Relaxed structures: C6I2N4S2

In C6I2N4S2 at 6 GPa, every S atom was replaced by Se or Te. Each began in the structure of C6I2N4S2, and the atoms and the lattice relaxed at 6 GPa within its symmetry.

C6I2N4S2 (P21/c), at 6 GPa, relaxed in r2SCAN+D3(BJ):
{"group": "P2_1/c", "cell": {"a": 3.615, "b": 7.165, "c": 15.636, "beta": 100.98}, "sites": [["C", "4e", 0.2852, 0.5667, 0.9163], ["C", "4e", 0.3267, 0.6715, 0.9924], ["C", "4e", 0.4603, 0.1065, 0.4249], ["I", "4e", 0.0068, 0.1675, 0.6996], ["N", "4e", 0.1763, 0.6592, 0.4985], ["N", "4e", 0.461, 0.2324, 0.3612], ["S", "4e", 0.2974, 0.591, 0.5975]]}

C6I2N4Se2 (P21/c), at 6 GPa, relaxed in r2SCAN+D3(BJ):
{"group": "P2_1/c", "cell": {"a": 3.507, "b": 7.264, "c": 15.877, "beta": 100.32}, "sites": [["C", "4e", 0.336, 0.1736, 0.5077], ["C", "4e", 0.3671, 0.0976, 0.4238], ["C", "4e", 0.4693, 0.0759, 0.5828], ["I", "4e", 0.4311, 0.1863, 0.6996], ["N", "4e", 0.1739, 0.1608, 0.0057], ["N", "4e", 0.2303, 0.2049, 0.3576], ["Se", "4e", 0.0605, 0.0863, 0.8973]]}

C6I2N4Se2 (P21/c), at 6 GPa, relaxed in rVV10:
{"group": "P2_1/c", "cell": {"a": 3.518, "b": 7.292, "c": 15.915, "beta": 100.1}, "sites": [["C", "4e", 0.3342, 0.1738, 0.5079], ["C", "4e", 0.3682, 0.0988, 0.4235], ["C", "4e", 0.4665, 0.0749, 0.5829], ["I", "4e", 0.4276, 0.1862, 0.7011], ["N", "4e", 0.1705, 0.1606, 0.0068], ["N", "4e", 0.2338, 0.2064, 0.3571], ["Se", "4e", 0.0571, 0.0806, 0.8971]]}

C6I2N4Te2 (P21/c), at 6 GPa, relaxed in r2SCAN+D3(BJ):
{"group": "P2_1/c", "cell": {"a": 3.496, "b": 7.323, "c": 15.918, "beta": 100.26}, "sites": [["C", "4e", 0.3227, 0.1742, 0.5089], ["C", "4e", 0.364, 0.1014, 0.4241], ["C", "4e", 0.4599, 0.0714, 0.5811], ["I", "4e", 0.4235, 0.1696, 0.7006], ["N", "4e", 0.1552, 0.162, 0.0087], ["N", "4e", 0.239, 0.2021, 0.3571], ["Te", "4e", 0.0397, 0.0548, 0.8921]]}

C6I2N4Te2 (P21/c), at 6 GPa, relaxed in rVV10:
{"group": "P2_1/c", "cell": {"a": 3.542, "b": 7.388, "c": 16.003, "beta": 100.69}, "sites": [["C", "4e", 0.3233, 0.1735, 0.5085], ["C", "4e", 0.3687, 0.1019, 0.4237], ["C", "4e", 0.4562, 0.0701, 0.5808], ["I", "4e", 0.4176, 0.1694, 0.7012], ["N", "4e", 0.1565, 0.1632, 0.0087], ["N", "4e", 0.2486, 0.2027, 0.3561], ["Te", "4e", 0.0419, 0.0528, 0.891]]}
